Crystal record: MnFeP2 (Pmn21)

The starting structure is that of MnP (Pnma), with half of the Mn replaced by Fe in one ordered arrangement.

We optimised the atoms and lattice with plane-wave PBEsol, keeping the symmetry. We then ran r2SCAN on the result. For comparison we relaxed it with the machine-learned potential PET-OMat-S.

Computing times, on virtual CPUs of a shared Intel Xeon (Granite Rapids) server
Method | k-points | One run
PBEsol | 12×7×6 | 1.7 min on 6 CPUs
r2SCAN | 12×7×6 | 6.3 min on 2 CPUs
PET-OMat-S | n/a | under 1 s on 1 CPU
One run is the wall time to compute the 8-atom cell from scratch, at fixed geometry with those k-points, plus any analysis of its bands, orbitals and charges, which differs between methods.

The density of states is a broadened average over interpolated bands, and can be 20% or more from the value at the Fermi level itself. The formation energy's elemental references include antiferromagnetic fcc Mn and orthorhombic P. Bulk MnFeP2 was computed with parallel spins. At its relaxed geometry under PBEsol, the lower of two antiparallel starts ends within 15 meV per magnetic atom, so the true order is left open.

{"space_group": "Pmn21 (No. 31)", "abc_angstrom": [2.948, 5.178, 5.774], "angles": [90, 90, 90], "sites": [["P", "2a", 0, 0.9385, 0.4366], ["P", "2a", 0, 0.4409, 0.0636], ["Mn", "2a", 0, 0.7533, 0.8006], ["Fe", "2a", 0, 0.2519, 0.6992]]}

At 0 K, PET-OMat-S finds no imaginary vibration in a supercell of 32 atoms.

Formation energy (eV/atom): PBEsol gives −0.756, PET-OMat-S gives −0.631
Spin moment per atom (μB): PBEsol gives 0.22, r2SCAN gives 0.42
Volume per atom (Å³): PBEsol gives 11.02, PET-OMat-S gives 11.45
Bulk modulus (GPa): PET-OMat-S gives 177
Density of states at E_F (states/eV per atom): PBEsol gives 0.62, r2SCAN gives 0.61

It has no band gap in PBEsol, and the states at the Fermi level are mainly Mn d and Fe d.